Relaxed structures: Co6LiZnGa4

Biaxial strain was applied to Co6LiZnGa4 in the (100) plane. Positive strain is tensile. Indices refer to the conventional cell of the ordered crystal (I4/mmm). On the tetragonal axes of the simpler crystal in which Li and Zn aren't told apart, (100) is of the type {110}. The atoms and the rest of the lattice relaxed, so that the only stress is the imposed one.

Co6LiZnGa4 (I4/mmm), -0.5% biaxial strain in the (100) plane, relaxed in r2SCAN:
{"group": "Immm", "cell": {"a": 3.995, "b": 4.026, "c": 16.771}, "sites": [["Co", "4i", 0, 0, 0.0842], ["Co", "4i", 0, 0, 0.25], ["Co", "4i", 0, 0, 0.416], ["Ga", "4j", 0, 0.5, 0.1624], ["Ga", "4j", 0, 0.5, 0.3352], ["Li", "2d", 0, 0.5, 0], ["Zn", "2b", 0, 0.5, 0.5]]}

Co6LiZnGa4 (I4/mmm), -0.5% biaxial strain in the (100) plane, relaxed in PBEsol:
{"group": "Immm", "cell": {"a": 3.988, "b": 4.02, "c": 16.711}, "sites": [["Co", "4i", 0, 0, 0.0837], ["Co", "4i", 0, 0, 0.25], ["Co", "4i", 0, 0, 0.4164], ["Ga", "4j", 0, 0.5, 0.1624], ["Ga", "4j", 0, 0.5, 0.3351], ["Li", "2d", 0, 0.5, 0], ["Zn", "2b", 0, 0.5, 0.5]]}

Co6LiZnGa4 (I4/mmm), -0.5% biaxial strain in the (100) plane, relaxed in HSE06:
{"group": "Immm", "cell": {"a": 3.988, "b": 4.02, "c": 16.845}, "sites": [["Co", "4i", 0, 0, 0.0856], ["Co", "4i", 0, 0, 0.25], ["Co", "4i", 0, 0, 0.4145], ["Ga", "4j", 0, 0.5, 0.1627], ["Ga", "4j", 0, 0.5, 0.3352], ["Li", "2d", 0, 0.5, 0], ["Zn", "2b", 0, 0.5, 0.5]]}

Co6LiZnGa4 (I4/mmm), +0.5% biaxial strain in the (100) plane, relaxed in r2SCAN:
{"group": "Immm", "cell": {"a": 4.003, "b": 4.035, "c": 16.94}, "sites": [["Co", "4i", 0, 0, 0.0847], ["Co", "4i", 0, 0, 0.25], ["Co", "4i", 0, 0, 0.4155], ["Ga", "4j", 0, 0.5, 0.1626], ["Ga", "4j", 0, 0.5, 0.335], ["Li", "2d", 0, 0.5, 0], ["Zn", "2b", 0, 0.5, 0.5]]}

Co6LiZnGa4 (I4/mmm), +0.5% biaxial strain in the (100) plane, relaxed in PBEsol:
{"group": "Immm", "cell": {"a": 3.996, "b": 4.028, "c": 16.879}, "sites": [["Co", "4i", 0, 0, 0.0842], ["Co", "4i", 0, 0, 0.25], ["Co", "4i", 0, 0, 0.4159], ["Ga", "4j", 0, 0.5, 0.1626], ["Ga", "4j", 0, 0.5, 0.3349], ["Li", "2d", 0, 0.5, 0], ["Zn", "2b", 0, 0.5, 0.5]]}

Co6LiZnGa4 (I4/mmm), +0.5% biaxial strain in the (100) plane, relaxed in HSE06:
{"group": "Immm", "cell": {"a": 3.998, "b": 4.029, "c": 17.014}, "sites": [["Co", "4i", 0, 0, 0.0863], ["Co", "4i", 0, 0, 0.25], ["Co", "4i", 0, 0, 0.4138], ["Ga", "4j", 0, 0.5, 0.1629], ["Ga", "4j", 0, 0.5, 0.335], ["Li", "2d", 0, 0.5, 0], ["Zn", "2b", 0, 0.5, 0.5]]}

Co6LiZnGa4 (I4/mmm), +1% biaxial strain in the (100) plane, relaxed in r2SCAN:
{"group": "Immm", "cell": {"a": 3.991, "b": 4.055, "c": 17.024}, "sites": [["Co", "4i", 0, 0, 0.085], ["Co", "4i", 0, 0, 0.25], ["Co", "4i", 0, 0, 0.4152], ["Ga", "4j", 0, 0.5, 0.1627], ["Ga", "4j", 0, 0.5, 0.3349], ["Li", "2d", 0, 0.5, 0], ["Zn", "2b", 0, 0.5, 0.5]]}

Co6LiZnGa4 (I4/mmm), +1% biaxial strain in the (100) plane, relaxed in PBEsol:
{"group": "Immm", "cell": {"a": 3.983, "b": 4.048, "c": 16.963}, "sites": [["Co", "4i", 0, 0, 0.0846], ["Co", "4i", 0, 0, 0.25], ["Co", "4i", 0, 0, 0.4157], ["Ga", "4j", 0, 0.5, 0.1627], ["Ga", "4j", 0, 0.5, 0.3349], ["Li", "2d", 0, 0.5, 0], ["Zn", "2b", 0, 0.5, 0.5]]}

Co6LiZnGa4 (I4/mmm), +1% biaxial strain in the (100) plane, relaxed in HSE06:
{"group": "Immm", "cell": {"a": 3.987, "b": 4.049, "c": 17.099}, "sites": [["Co", "4i", 0, 0, 0.0867], ["Co", "4i", 0, 0, 0.25], ["Co", "4i", 0, 0, 0.4135], ["Ga", "4j", 0, 0.5, 0.1631], ["Ga", "4j", 0, 0.5, 0.3349], ["Li", "2d", 0, 0.5, 0], ["Zn", "2b", 0, 0.5, 0.5]]}

Co6LiZnGa4 (I4/mmm), +1% biaxial strain in the (100) plane, other dimensions held, relaxed in r2SCAN:
{"group": "Immm", "cell": {"a": 4.015, "b": 4.055, "c": 17.024}, "sites": [["Co", "4i", 0, 0, 0.0851], ["Co", "4i", 0, 0, 0.25], ["Co", "4i", 0, 0, 0.415], ["Ga", "4j", 0, 0.5, 0.1627], ["Ga", "4j", 0, 0.5, 0.3349], ["Li", "2d", 0, 0.5, 0], ["Zn", "2b", 0, 0.5, 0.5]]}

Co6LiZnGa4 (I4/mmm), +1% biaxial strain in the (100) plane, other dimensions held, relaxed in PBEsol:
{"group": "Immm", "cell": {"a": 4.008, "b": 4.048, "c": 16.963}, "sites": [["Co", "4i", 0, 0, 0.0847], ["Co", "4i", 0, 0, 0.25], ["Co", "4i", 0, 0, 0.4155], ["Ga", "4j", 0, 0.5, 0.1627], ["Ga", "4j", 0, 0.5, 0.3348], ["Li", "2d", 0, 0.5, 0], ["Zn", "2b", 0, 0.5, 0.5]]}

Co6LiZnGa4 (I4/mmm), +1% biaxial strain in the (100) plane, other dimensions held, relaxed in HSE06:
{"group": "Immm", "cell": {"a": 4.008, "b": 4.049, "c": 17.099}, "sites": [["Co", "4i", 0, 0, 0.0868], ["Co", "4i", 0, 0, 0.25], ["Co", "4i", 0, 0, 0.4133], ["Ga", "4j", 0, 0.5, 0.1631], ["Ga", "4j", 0, 0.5, 0.3349], ["Li", "2d", 0, 0.5, 0], ["Zn", "2b", 0, 0.5, 0.5]]}
